Relaxed structures: Ta2AsP

In Ta2AsP, every Ta atom was replaced by Nb or Mo. Each began in the structure of Ta2AsP, and the atoms and the lattice relaxed within its symmetry.

Ta2AsP (Imm2), relaxed in BLYP (VASP):
{"group": "Imm2", "cell": {"a": 3.428, "b": 3.462, "c": 11.864}, "sites": [["As", "2a", 0, 0, 0.834], ["P", "2b", 0, 0.5, 0.5835], ["Ta", "2a", 0, 0, 0.2451], ["Ta", "2b", 0, 0.5, 0.0054]]}

Ta2AsP (Imm2), relaxed in BEEF-vdW (VASP):
{"group": "Imm2", "cell": {"a": 3.38, "b": 3.422, "c": 11.586}, "sites": [["As", "2a", 0, 0, 0.8338], ["P", "2b", 0, 0.5, 0.5831], ["Ta", "2a", 0, 0, 0.2455], ["Ta", "2b", 0, 0.5, 0.0056]]}

Ta2AsP (Imm2), relaxed in LAK (VASP):
{"group": "Imm2", "cell": {"a": 3.386, "b": 3.426, "c": 11.685}, "sites": [["As", "2a", 0, 0, 0.8339], ["P", "2b", 0, 0.5, 0.5835], ["Ta", "2a", 0, 0, 0.2456], ["Ta", "2b", 0, 0.5, 0.005]]}

Ta2AsP (Imm2), relaxed in HSE06 (our DFT code):
{"group": "Imm2", "cell": {"a": 3.352, "b": 3.393, "c": 11.522}, "sites": [["As", "2a", 0, 0, 0.8337], ["P", "2b", 0, 0.5, 0.5833], ["Ta", "2a", 0, 0, 0.2461], ["Ta", "2b", 0, 0.5, 0.0048]]}

Ta2AsP (Imm2), relaxed in HISS (our DFT code):
{"group": "Imm2", "cell": {"a": 3.34, "b": 3.38, "c": 11.494}, "sites": [["As", "2b", 0, 0.5, 0.8338], ["P", "2a", 0, 0, 0.5834], ["Ta", "2a", 0, 0, 0.0047], ["Ta", "2b", 0, 0.5, 0.2462]]}

Nb2AsP (Imm2), relaxed in BLYP (VASP):
{"group": "Imm2", "cell": {"a": 3.447, "b": 3.486, "c": 11.914}, "sites": [["As", "2a", 0, 0, 0.8336], ["Nb", "2a", 0, 0, 0.2457], ["Nb", "2b", 0, 0.5, 0.0053], ["P", "2b", 0, 0.5, 0.5834]]}

Nb2AsP (Imm2), relaxed in BEEF-vdW (VASP):
{"group": "Imm2", "cell": {"a": 3.388, "b": 3.437, "c": 11.59}, "sites": [["As", "2b", 0, 0.5, 0.8334], ["Nb", "2a", 0, 0, 0.0057], ["Nb", "2b", 0, 0.5, 0.246], ["P", "2a", 0, 0, 0.5829]]}

Nb2AsP (Imm2), relaxed in LAK (VASP):
{"group": "Imm2", "cell": {"a": 3.417, "b": 3.462, "c": 11.774}, "sites": [["As", "2b", 0, 0.5, 0.8336], ["Nb", "2a", 0, 0, 0.005], ["Nb", "2b", 0, 0.5, 0.246], ["P", "2a", 0, 0, 0.5834]]}

Nb2AsP (Imm2), relaxed in HSE06 (our DFT code):
{"group": "Imm2", "cell": {"a": 3.355, "b": 3.404, "c": 11.512}, "sites": [["As", "2a", 0, 0, 0.8334], ["Nb", "2a", 0, 0, 0.2465], ["Nb", "2b", 0, 0.5, 0.005], ["P", "2b", 0, 0.5, 0.5831]]}

Nb2AsP (Imm2), relaxed in HISS (our DFT code):
{"group": "Imm2", "cell": {"a": 3.344, "b": 3.391, "c": 11.498}, "sites": [["As", "2a", 0, 0, 0.8335], ["Nb", "2a", 0, 0, 0.2465], ["Nb", "2b", 0, 0.5, 0.0047], ["P", "2b", 0, 0.5, 0.5832]]}

Mo2AsP (Imm2), relaxed in r2SCAN (our DFT code):
{"group": "Imm2", "cell": {"a": 3.269, "b": 3.272, "c": 11.459}, "sites": [["As", "2a", 0, 0, 0.1669], ["Mo", "2a", 0, 0, 0.756], ["Mo", "2b", 0, 0.5, 0.493], ["P", "2b", 0, 0.5, 0.9162]]}

Mo2AsP (Imm2), relaxed in PBEsol (our DFT code):
{"group": "Imm2", "cell": {"a": 3.25, "b": 3.253, "c": 11.364}, "sites": [["As", "2b", 0, 0.5, 0.1666], ["Mo", "2a", 0, 0, 0.4931], ["Mo", "2b", 0, 0.5, 0.756], ["P", "2a", 0, 0, 0.9162]]}

Mo2AsP (Imm2), relaxed in BLYP (VASP):
{"group": "Imm2", "cell": {"a": 3.332, "b": 3.334, "c": 11.777}, "sites": [["As", "2a", 0, 0, 0.1667], ["Mo", "2a", 0, 0, 0.7568], ["Mo", "2b", 0, 0.5, 0.4925], ["P", "2b", 0, 0.5, 0.916]]}

Mo2AsP (Imm2), relaxed in BEEF-vdW (VASP):
{"group": "Imm2", "cell": {"a": 3.287, "b": 3.288, "c": 11.503}, "sites": [["As", "2a", 0, 0, 0.8333], ["Mo", "2a", 0, 0, 0.2435], ["Mo", "2b", 0, 0.5, 0.0074], ["P", "2b", 0, 0.5, 0.5838]]}

Mo2AsP (Imm2), relaxed in LAK (VASP):
{"group": "Imm2", "cell": {"a": 3.299, "b": 3.304, "c": 11.543}, "sites": [["As", "2b", 0, 0.5, 0.8328], ["Mo", "2a", 0, 0, 0.0071], ["Mo", "2b", 0, 0.5, 0.2444], ["P", "2a", 0, 0, 0.5837]]}

Mo2AsP (Imm2), relaxed in HSE06 (our DFT code):
{"group": "Imm2", "cell": {"a": 3.253, "b": 3.253, "c": 11.325}, "sites": [["As", "2a", 0, 0, 0.1674], ["Mo", "2a", 0, 0, 0.7555], ["Mo", "2b", 0, 0.5, 0.4926], ["P", "2b", 0, 0.5, 0.9164]]}

Mo2AsP (Imm2), relaxed in HISS (our DFT code):
{"group": "Imm2", "cell": {"a": 3.242, "b": 3.242, "c": 11.258}, "sites": [["As", "2a", 0, 0, 0.8323], ["Mo", "2a", 0, 0, 0.2445], ["Mo", "2b", 0, 0.5, 0.0076], ["P", "2b", 0, 0.5, 0.5835]]}

Mo2AsP (Imm2), held on the lattice of Ta2AsP, relaxed in r2SCAN (our DFT code):
{"group": "Imm2", "cell": {"a": 3.364, "b": 3.398, "c": 11.571}, "sites": [["As", "2a", 0, 0, 0.8321], ["Mo", "2a", 0, 0, 0.2446], ["Mo", "2b", 0, 0.5, 0.0078], ["P", "2b", 0, 0.5, 0.5836]]}

Mo2AsP (Imm2), held on the lattice of Ta2AsP, relaxed in PBEsol (our DFT code):
{"group": "Imm2", "cell": {"a": 3.348, "b": 3.387, "c": 11.446}, "sites": [["As", "2a", 0, 0, 0.8322], ["Mo", "2a", 0, 0, 0.2447], ["Mo", "2b", 0, 0.5, 0.0076], ["P", "2b", 0, 0.5, 0.5834]]}

Mo2AsP (Imm2), held on the lattice of Ta2AsP, relaxed in BLYP (VASP):
{"group": "Imm2", "cell": {"a": 3.428, "b": 3.462, "c": 11.862}, "sites": [["As", "2b", 0, 0.5, 0.8322], ["Mo", "2a", 0, 0, 0.0084], ["Mo", "2b", 0, 0.5, 0.2436], ["P", "2a", 0, 0, 0.5838]]}

Mo2AsP (Imm2), held on the lattice of Ta2AsP, relaxed in BEEF-vdW (VASP):
{"group": "Imm2", "cell": {"a": 3.38, "b": 3.422, "c": 11.586}, "sites": [["As", "2a", 0, 0, 0.8321], ["Mo", "2a", 0, 0, 0.2441], ["Mo", "2b", 0, 0.5, 0.0083], ["P", "2b", 0, 0.5, 0.5835]]}

Mo2AsP (Imm2), held on the lattice of Ta2AsP, relaxed in LAK (VASP):
{"group": "Imm2", "cell": {"a": 3.387, "b": 3.426, "c": 11.685}, "sites": [["As", "2a", 0, 0, 0.8318], ["Mo", "2a", 0, 0, 0.2447], ["Mo", "2b", 0, 0.5, 0.008], ["P", "2b", 0, 0.5, 0.5835]]}

Mo2AsP (Imm2), held on the lattice of Ta2AsP, relaxed in HSE06 (our DFT code):
{"group": "Imm2", "cell": {"a": 3.352, "b": 3.393, "c": 11.523}, "sites": [["As", "2a", 0, 0, 0.8316], ["Mo", "2a", 0, 0, 0.2447], ["Mo", "2b", 0, 0.5, 0.0083], ["P", "2b", 0, 0.5, 0.5834]]}

Mo2AsP (Imm2), held on the lattice of Ta2AsP, relaxed in HISS (our DFT code):
{"group": "Imm2", "cell": {"a": 3.34, "b": 3.38, "c": 11.494}, "sites": [["As", "2a", 0, 0, 0.8313], ["Mo", "2a", 0, 0, 0.2444], ["Mo", "2b", 0, 0.5, 0.0088], ["P", "2b", 0, 0.5, 0.5835]]}
